Crystal record: TmPrFe10 (Pmmm)

The starting structure is that of SmYCo10 (Pmmm), with Y replaced by Tm, Co replaced by Fe, and Sm replaced by Pr.

Method
VASP relaxed the atoms and the lattice in PBE, with PBE PAW potentials (Fe_pv, Pr_3, Tm_3), a 520 eV cutoff, Gaussian smearing of 0.1 eV and 7×5×3 k-points along the computed cell's own vectors. The spins are collinear and spin–orbit coupling is left out, so no moment has an orbital part. An atom's moment is the part within a sphere round it, so the atoms' moments needn't add up to the cell's. In a test, such moments on V to Ni lay typically 0.2 to 0.4 μB from measured ordered moments. In a test, a search of spin orders like the one below ended with antiparallel spins for three in four known antiferromagnets, and with parallel ones for seven in eight ferromagnets.

Computing times, on virtual CPUs of a shared Intel Xeon server
Method | k-points | Work | Runs | Total CPU time
PBE (VASP) | 7×5×3 | 1 cell of 12 atoms, relaxed | 7 | 33 h
A total includes any relaxation, mostly from another method's geometry, and further runs for band edges, spin states, other properties or references, whose cells and meshes can differ.

The 4f electrons of Pr are frozen in the core, as in Pr³⁺, so no computed moment includes theirs. By Hund's rules the free ion has 3.2 μB, from spin and orbit together, and a crystal's field can lower that. The 4f electrons of Tm are frozen in the core, as in Tm³⁺, so no computed moment includes theirs. By Hund's rules the free ion has 7 μB, from spin and orbit together, and a crystal's field can lower that. The PBE formation energy is against the pure elements, each relaxed by the same method, and has no fitted corrections. In a test on known compounds, such values lay typically 0.05 eV per atom from measured enthalpies, and over 0.18 in one case of ten. It doesn't show whether the crystal is stable against other compounds.

Structure
The crystal is orthorhombic, Pmmm (No. 47), with a = 3.944 Å, b = 5.047 Å, c = 8.719 Å. These and the sites are of the conventional cell, and the computed one has 12 atoms.

Element | Site | Position | Spin moment in PBE, without the 4f electrons of Pr and Tm (μB)
Fe | 2r | 0, 1/2, 0.3385 | 2.10
Fe | 2q | 0, 0, 0.1724 | 2.13
Fe | 1h | 1/2, 1/2, 1/2 | 1.88
Fe | 1b | 1/2, 0, 0 | 2.19
Fe | 4v | 1/2, 0.2468, 0.2569 | 2.07
Pr | 1e | 0, 1/2, 0 | −0.25
Tm | 1c | 0, 0, 1/2 | −0.42

Results
Net spin moment of the 12-atom cell, without the 4f electrons of Pr and Tm: PBE gives 19.63 μB
Formation energy: PBE gives 0.000 eV/atom
Volume: PBE gives 14.46 Å³ per atom

In PBE the state given has antiparallel spins that don't cancel, and no gap or one of under 0.1 eV. Its spins started with sizes of 3 μB on Fe. The crystal was first relaxed from a start with parallel spins, and one other pattern of signs was then tried at that geometry. The first state is the one given. The other had antiparallel spins that cancel, and lay 25 meV per atom of Fe above it. An order that wasn't tried may lie lower. The relaxation kept the symmetry of the atoms and their starting spins. Any distortions of under 0.02 Å were then averaged out.